Relaxed structures: Sc2IrPd

In Sc2IrPd, a fraction x of the Pd atoms was replaced by Ni. Every composition used one cell of 12 atoms with 3 of these sites, and the atoms and the lattice relaxed.

Sc2IrPd (Cmmm), relaxed in r2SCAN (our DFT code):
{"group": "Cmmm", "cell": {"a": 4.499, "b": 4.502, "c": 6.795}, "sites": [["Ir", "2b", 0, 0.5, 0], ["Pd", "2c", 0, 0.5, 0.5], ["Sc", "4k", 0, 0, 0.2427]]}

Sc2IrPd (Cmmm), relaxed in PBEsol (our DFT code):
{"group": "Cmmm", "cell": {"a": 4.463, "b": 4.464, "c": 6.747}, "sites": [["Ir", "2b", 0, 0.5, 0], ["Pd", "2c", 0, 0.5, 0.5], ["Sc", "4k", 0, 0, 0.2431]]}

Sc2IrPd (Cmmm), relaxed in TM (VASP):
{"group": "Cmmm", "cell": {"a": 4.489, "b": 4.492, "c": 6.78}, "sites": [["Ir", "2b", 0, 0.5, 0], ["Pd", "2c", 0, 0.5, 0.5], ["Sc", "4k", 0, 0, 0.2431]]}

Sc2IrPd (Cmmm), relaxed in HSE06 (our DFT code):
{"group": "Cmmm", "cell": {"a": 4.466, "b": 4.47, "c": 6.901}, "sites": [["Ir", "2b", 0, 0.5, 0], ["Pd", "2c", 0, 0.5, 0.5], ["Sc", "4k", 0, 0, 0.2412]]}

Sc6Ir3NiPd2 (Cmmm), relaxed in PBEsol (our DFT code):
{"group": "Cmmm", "cell": {"a": 4.464, "b": 13.387, "c": 6.619}, "sites": [["Ir", "2b", 0, 0.5, 0], ["Ir", "4i", 0, 0.1669, 0], ["Ni", "2c", 0, 0.5, 0.5], ["Pd", "4j", 0, 0.1666, 0.5], ["Sc", "4k", 0, 0, 0.2494], ["Sc", "8n", 0, 0.3356, 0.2459]]}

Sc6Ir3NiPd2 (Cmmm), relaxed in TM (VASP):
{"group": "Cmmm", "cell": {"a": 4.495, "b": 13.475, "c": 6.636}, "sites": [["Ir", "2b", 0, 0.5, 0], ["Ir", "4i", 0, 0.167, 0], ["Ni", "2c", 0, 0.5, 0.5], ["Pd", "4j", 0, 0.167, 0.5], ["Sc", "4k", 0, 0, 0.2497], ["Sc", "8n", 0, 0.3358, 0.2462]]}

Sc6Ir3NiPd2 (Cmmm), relaxed in HSE06 (our DFT code):
{"group": "Cmmm", "cell": {"a": 4.478, "b": 13.407, "c": 6.748}, "sites": [["Ir", "2b", 0, 0.5, 0], ["Ir", "4i", 0, 0.1669, 0], ["Ni", "2c", 0, 0.5, 0.5], ["Pd", "4j", 0, 0.166, 0.5], ["Sc", "4k", 0, 0, 0.2478], ["Sc", "8n", 0, 0.3354, 0.2444]]}

Sc6Ir3Ni2Pd (Cmmm), relaxed in PBEsol (our DFT code):
{"group": "Cmmm", "cell": {"a": 4.466, "b": 13.387, "c": 6.473}, "sites": [["Ir", "2b", 0, 0.5, 0], ["Ir", "4i", 0, 0.1663, 0], ["Ni", "4j", 0, 0.1673, 0.5], ["Pd", "2c", 0, 0.5, 0.5], ["Sc", "4k", 0, 0, 0.2488], ["Sc", "8n", 0, 0.3309, 0.2528]]}

Sc6Ir3Ni2Pd (Cmmm), relaxed in HSE06 (our DFT code):
{"group": "Cmmm", "cell": {"a": 4.473, "b": 13.401, "c": 6.616}, "sites": [["Ir", "2b", 0, 0.5, 0], ["Ir", "4i", 0, 0.1663, 0], ["Ni", "4j", 0, 0.1681, 0.5], ["Pd", "2c", 0, 0.5, 0.5], ["Sc", "4k", 0, 0, 0.2469], ["Sc", "8n", 0, 0.331, 0.2509]]}

Sc2IrNi (Cmmm), relaxed in r2SCAN (our DFT code):
{"group": "Cmmm", "cell": {"a": 4.482, "b": 4.486, "c": 6.41}, "sites": [["Ir", "2b", 0, 0.5, 0], ["Ni", "2c", 0, 0.5, 0.5], ["Sc", "4k", 0, 0, 0.2551]]}

Sc2IrNi (Cmmm), relaxed in PBEsol (our DFT code):
{"group": "Cmmm", "cell": {"a": 4.446, "b": 4.449, "c": 6.37}, "sites": [["Ir", "2b", 0, 0.5, 0], ["Ni", "2c", 0, 0.5, 0.5], ["Sc", "4k", 0, 0, 0.2555]]}

Sc2IrNi (Cmmm), relaxed in TM (VASP):
{"group": "Cmmm", "cell": {"a": 4.471, "b": 4.475, "c": 6.399}, "sites": [["Ir", "2b", 0, 0.5, 0], ["Ni", "2c", 0, 0.5, 0.5], ["Sc", "4k", 0, 0, 0.2556]]}

Sc2IrNi (Cmmm), relaxed in HSE06 (our DFT code):
{"group": "Cmmm", "cell": {"a": 4.476, "b": 4.481, "c": 6.425}, "sites": [["Ir", "2b", 0, 0.5, 0], ["Ni", "2c", 0, 0.5, 0.5], ["Sc", "4k", 0, 0, 0.2547]]}
